Relaxed structures: Ti3Pt

The amount of Cd in Ti3Pt was varied, by putting it in place of one Ti atom in cells of 32, 16 and 8 atoms. In each cell the atoms and the lattice relaxed.

Ti3Pt (Pm-3n), relaxed in SCAN (VASP):
{"group": "Pm-3n", "cell": {"a": 4.996}, "sites": [["Pt", "2a", 0, 0, 0], ["Ti", "6c", 0, 0.5, 0.25]]}

Ti3Pt (Pm-3n), relaxed in HSE12 (our DFT code):
{"group": "Pm-3n", "cell": {"a": 5.004}, "sites": [["Pt", "2a", 0, 0, 0], ["Ti", "6c", 0, 0.5, 0.25]]}

Cd substituting for Ti in Ti3Pt (Pm-3n), 4.17% Cd, relaxed in r2SCAN (our DFT code):
{"group": "I-4m2", "cell": {"a": 10.018, "c": 10.162}, "sites": [["Cd", "2d", 0, 0.5, 0.75], ["Pt", "8i", 0, 0.2471, 0.879], ["Pt", "8i", 0, 0.2499, 0.3763], ["Ti", "2a", 0, 0, 0], ["Ti", "2b", 0, 0, 0.5], ["Ti", "2c", 0, 0.5, 0.25], ["Ti", "4e", 0, 0, 0.2514], ["Ti", "4f", 0, 0.5, 0.0096], ["Ti", "16j", 0.1247, 0.251, 0.1266], ["Ti", "16j", 0.1264, 0.2486, 0.6251]]}

Cd substituting for Ti in Ti3Pt (Pm-3n), 4.17% Cd, relaxed in PBEsol (our DFT code):
{"group": "I-4m2", "cell": {"a": 9.941, "c": 10.071}, "sites": [["Cd", "2d", 0, 0.5, 0.75], ["Pt", "8i", 0, 0.247, 0.8786], ["Pt", "8i", 0, 0.2498, 0.376], ["Ti", "2a", 0, 0, 0], ["Ti", "2b", 0, 0, 0.5], ["Ti", "2c", 0, 0.5, 0.25], ["Ti", "4e", 0, 0, 0.2515], ["Ti", "4f", 0, 0.5, 0.0098], ["Ti", "16j", 0.1247, 0.2508, 0.1266], ["Ti", "16j", 0.1263, 0.2489, 0.6249]]}

Cd substituting for Ti in Ti3Pt (Pm-3n), 4.17% Cd, relaxed in HSE06 (our DFT code):
{"group": "I-4m2", "cell": {"a": 9.992, "c": 10.155}, "sites": [["Cd", "2d", 0, 0.5, 0.75], ["Pt", "8i", 0, 0.2478, 0.8786], ["Pt", "8i", 0, 0.2503, 0.3771], ["Ti", "2a", 0, 0, 0], ["Ti", "2b", 0, 0, 0.5], ["Ti", "2c", 0, 0.5, 0.25], ["Ti", "4e", 0, 0, 0.2515], ["Ti", "4f", 0, 0.5, 0.0107], ["Ti", "16j", 0.1242, 0.2512, 0.1264], ["Ti", "16j", 0.127, 0.2476, 0.6251]]}

Cd substituting for Ti in Ti3Pt (Pm-3n), 4.17% Cd, relaxed in HSE12 (our DFT code):
{"group": "I-4m2", "cell": {"a": 9.975, "c": 10.157}, "sites": [["Cd", "2d", 0, 0.5, 0.75], ["Pt", "8i", 0, 0.2483, 0.8789], ["Pt", "8i", 0, 0.25, 0.3769], ["Ti", "2a", 0, 0, 0], ["Ti", "2b", 0, 0, 0.5], ["Ti", "2c", 0, 0.5, 0.25], ["Ti", "4e", 0, 0, 0.2504], ["Ti", "4f", 0, 0.5, 0.0108], ["Ti", "16j", 0.1244, 0.2515, 0.1263], ["Ti", "16j", 0.1266, 0.2472, 0.6254]]}

Cd substituting for Ti in Ti3Pt (Pm-3n), 8.33% Cd, relaxed in r2SCAN (our DFT code):
{"group": "I-42m", "cell": {"a": 7.085, "c": 10.231}, "sites": [["Cd", "2a", 0, 0, 0], ["Pt", "8i", 0.2481, 0.2481, 0.3691], ["Ti", "2b", 0, 0, 0.5], ["Ti", "4e", 0, 0, 0.262], ["Ti", "16j", 0.121, 0.3753, 0.123]]}

Cd substituting for Ti in Ti3Pt (Pm-3n), 8.33% Cd, relaxed in PBEsol (our DFT code):
{"group": "I-42m", "cell": {"a": 7.028, "c": 10.149}, "sites": [["Cd", "2a", 0, 0, 0], ["Pt", "8i", 0.2478, 0.2478, 0.3698], ["Ti", "2b", 0, 0, 0.5], ["Ti", "4e", 0, 0, 0.2615], ["Ti", "16j", 0.1214, 0.3749, 0.1233]]}

Cd substituting for Ti in Ti3Pt (Pm-3n), 8.33% Cd, relaxed in HSE06 (our DFT code):
{"group": "I-42m", "cell": {"a": 7.096, "c": 10.151}, "sites": [["Cd", "2a", 0, 0, 0], ["Pt", "8i", 0.249, 0.249, 0.3684], ["Ti", "2b", 0, 0, 0.5], ["Ti", "4e", 0, 0, 0.2663], ["Ti", "16j", 0.1188, 0.3757, 0.1228]]}

Cd substituting for Ti in Ti3Pt (Pm-3n), 8.33% Cd, relaxed in HSE12 (our DFT code):
{"group": "I-42m", "cell": {"a": 7.097, "c": 10.116}, "sites": [["Cd", "2a", 0, 0, 0], ["Pt", "8i", 0.2494, 0.2494, 0.3681], ["Ti", "2b", 0, 0, 0.5], ["Ti", "4e", 0, 0, 0.2674], ["Ti", "16j", 0.1186, 0.376, 0.1225]]}

Cd substituting for Ti in Ti3Pt (Pm-3n), 16.7% Cd, relaxed in r2SCAN (our DFT code):
{"group": "P-4m2", "cell": {"a": 4.958, "c": 5.302}, "sites": [["Cd", "1a", 0, 0, 0], ["Pt", "2g", 0, 0.5, 0.2768], ["Ti", "1d", 0, 0, 0.5], ["Ti", "4k", 0.2568, 0.5, 0.7568]]}

Cd substituting for Ti in Ti3Pt (Pm-3n), 16.7% Cd, relaxed in PBEsol (our DFT code):
{"group": "P-4m2", "cell": {"a": 4.921, "c": 5.256}, "sites": [["Cd", "1a", 0, 0, 0], ["Pt", "2g", 0, 0.5, 0.2747], ["Ti", "1d", 0, 0, 0.5], ["Ti", "4k", 0.2557, 0.5, 0.756]]}

Cd substituting for Ti in Ti3Pt (Pm-3n), 16.7% Cd, relaxed in LDA (GPAW):
{"group": "P-4m2", "cell": {"a": 4.866, "c": 5.207}, "sites": [["Cd", "1a", 0, 0, 0], ["Pt", "2g", 0, 0.5, 0.2734], ["Ti", "1d", 0, 0, 0.5], ["Ti", "4k", 0.2548, 0.5, 0.7569]]}

Cd substituting for Ti in Ti3Pt (Pm-3n), 16.7% Cd, relaxed in SCAN (VASP):
{"group": "P-4m2", "cell": {"a": 4.931, "c": 5.275}, "sites": [["Cd", "1a", 0, 0, 0], ["Pt", "2g", 0, 0.5, 0.2763], ["Ti", "1d", 0, 0, 0.5], ["Ti", "4k", 0.2576, 0.5, 0.7539]]}

Cd substituting for Ti in Ti3Pt (Pm-3n), 16.7% Cd, relaxed in HSE06 (our DFT code):
{"group": "P-4m2", "cell": {"a": 4.942, "c": 5.315}, "sites": [["Cd", "1a", 0, 0, 0], ["Pt", "2g", 0, 0.5, 0.2789], ["Ti", "1d", 0, 0, 0.5], ["Ti", "4k", 0.258, 0.5, 0.7586]]}

Cd substituting for Ti in Ti3Pt (Pm-3n), 16.7% Cd, relaxed in HSE12 (our DFT code):
{"group": "P-4m2", "cell": {"a": 4.934, "c": 5.314}, "sites": [["Cd", "1a", 0, 0, 0], ["Pt", "2g", 0, 0.5, 0.2795], ["Ti", "1d", 0, 0, 0.5], ["Ti", "4k", 0.2581, 0.5, 0.7596]]}
